Relaxed structures: SrTiO3

Biaxial strain was applied to SrTiO3 in the (001) plane. Positive strain is tensile. The atoms and the rest of the lattice relaxed, so that the only stress is the imposed one.

SrTiO3 (Pm-3m), -2% biaxial strain in the (001) plane, relaxed in LDA (VASP):
{"group": "P4/mmm", "cell": {"a": 3.784, "c": 3.909}, "sites": [["O", "1c", 0.5, 0.5, 0], ["O", "2e", 0, 0.5, 0.5], ["Sr", "1a", 0, 0, 0], ["Ti", "1d", 0.5, 0.5, 0.5]]}

SrTiO3 (Pm-3m), -1% biaxial strain in the (001) plane, relaxed in LDA (VASP):
{"group": "P4/mmm", "cell": {"a": 3.823, "c": 3.885}, "sites": [["O", "1c", 0.5, 0.5, 0], ["O", "2e", 0, 0.5, 0.5], ["Sr", "1a", 0, 0, 0], ["Ti", "1d", 0.5, 0.5, 0.5]]}

SrTiO3 (Pm-3m), +1% biaxial strain in the (001) plane, relaxed in LDA (VASP):
{"group": "P4/mmm", "cell": {"a": 3.9, "c": 3.84}, "sites": [["O", "1c", 0.5, 0.5, 0], ["O", "2e", 0, 0.5, 0.5], ["Sr", "1a", 0, 0, 0], ["Ti", "1d", 0.5, 0.5, 0.5]]}

SrTiO3 (Pm-3m), +2% biaxial strain in the (001) plane, relaxed in LDA (VASP):
{"group": "P4/mmm", "cell": {"a": 3.939, "c": 3.82}, "sites": [["O", "1c", 0.5, 0.5, 0], ["O", "2e", 0, 0.5, 0.5], ["Sr", "1a", 0, 0, 0], ["Ti", "1d", 0.5, 0.5, 0.5]]}

SrTiO3 (Pm-3m), +2% biaxial strain in the (001) plane, other dimensions held, relaxed in LDA (VASP):
{"group": "P4/mmm", "cell": {"a": 3.939, "c": 3.862}, "sites": [["O", "1c", 0.5, 0.5, 0], ["O", "2e", 0, 0.5, 0.5], ["Sr", "1a", 0, 0, 0], ["Ti", "1d", 0.5, 0.5, 0.5]]}
